Ta5WC6 (Cmmm)

The starting structure is that of TaC (Fm-3m), with 1/6 of the Ta replaced by W in one ordered arrangement.

PBE: plane-wave DFT (GPAW), gave the structure
PET-OMAD-S: machine-learned potential, relaxed for itself

Computing times, on virtual CPUs of a shared server
Method | k-points | One run
PBE (GPAW) | 7×7×7 | 1.7 min on 8 CPUs
PET-OMAD-S | n/a | under 1 s on 1 CPU
One run is the wall time to compute the 12-atom cell from scratch, at fixed geometry with those k-points, plus any analysis of its bands, orbitals and charges, which differs between methods.

The density of states is a broadened average over interpolated bands, and can be 20% or more from the value at the Fermi level itself. The formation energy's elemental references include diamond-cubic C.

The crystal is orthorhombic (Cmmm). Its primitive cell in POSCAR format:
Ta5WC6
1.0
2.2279 -6.6969 0
2.2279 6.6969 0
0 0 4.4571
C Ta W
6 5 1
Direct
0 0 0.5
0.3331 0.6669 0.5
0.6669 0.3331 0.5
0.5 0.5 0
0.8333 0.1667 0
0.1667 0.8333 0
0.6663 0.3337 0
0 0 0
0.3337 0.6663 0
0.1649 0.8351 0.5
0.8351 0.1649 0.5
0.5 0.5 0.5

Property | Method and value
Formation energy (eV/atom) | PBE gives −0.517, PET-OMAD-S gives −0.535
Volume per atom (Å³) | PBE gives 11.08, PET-OMAD-S gives 10.83
Bulk modulus (GPa) | PET-OMAD-S gives 316
Density of states within 0.4 eV of E_F (states/eV per atom) | PBE gives 0.35

It has no band gap in PBE.

At 0 K, PET-OMAD-S finds it unstable, with imaginary vibration at the zone centre (down to 66i cm⁻¹).